Relaxed structures: MoReS3Se

Biaxial strain was applied to MoReS3Se in the (0001) plane. Positive strain is tensile. The atoms and the rest of the lattice relaxed, so that the only stress is the imposed one.

MoReS3Se (P3m1), -1% biaxial strain in the (0001) plane, relaxed in PBE+D3(BJ) (VASP):
{"group": "P3m1", "cell": {"a": 3.104, "c": 12.456}, "sites": [["Mo", "1a", 0, 0, 0.2532], ["Re", "1c", "2/3", "1/3", 0.7379], ["S", "1a", 0, 0, 0.6143], ["S", "1c", "2/3", "1/3", 0.1259], ["S", "1c", "2/3", "1/3", 0.3803], ["Se", "1a", 0, 0, 0.8884]]}

MoReS3Se (P3m1), -2% biaxial strain in the (0001) plane, relaxed in PBE+D3(BJ) (VASP):
{"group": "P3m1", "cell": {"a": 3.072, "c": 12.546}, "sites": [["Mo", "1a", 0, 0, 0.2535], ["Re", "1c", "2/3", "1/3", 0.7376], ["S", "1a", 0, 0, 0.6135], ["S", "1c", "2/3", "1/3", 0.1262], ["S", "1c", "2/3", "1/3", 0.3805], ["Se", "1a", 0, 0, 0.8887]]}

MoReS3Se (P3m1), -3% biaxial strain in the (0001) plane, relaxed in PBE+D3(BJ) (VASP):
{"group": "P3m1", "cell": {"a": 3.041, "c": 12.618}, "sites": [["Mo", "1a", 0, 0, 0.2535], ["Re", "1c", "2/3", "1/3", 0.7377], ["S", "1a", 0, 0, 0.6129], ["S", "1c", "2/3", "1/3", 0.1261], ["S", "1c", "2/3", "1/3", 0.3808], ["Se", "1a", 0, 0, 0.8889]]}

MoReS3Se (P3m1), -3% biaxial strain in the (0001) plane, other dimensions held, relaxed in PBE+D3(BJ) (VASP):
{"group": "P3m1", "cell": {"a": 3.041, "c": 12.351}, "sites": [["Mo", "1a", 0, 0, 0.2535], ["Re", "1c", "2/3", "1/3", 0.7377], ["S", "1a", 0, 0, 0.6105], ["S", "1c", "2/3", "1/3", 0.1236], ["S", "1c", "2/3", "1/3", 0.3832], ["Se", "1a", 0, 0, 0.8915]]}
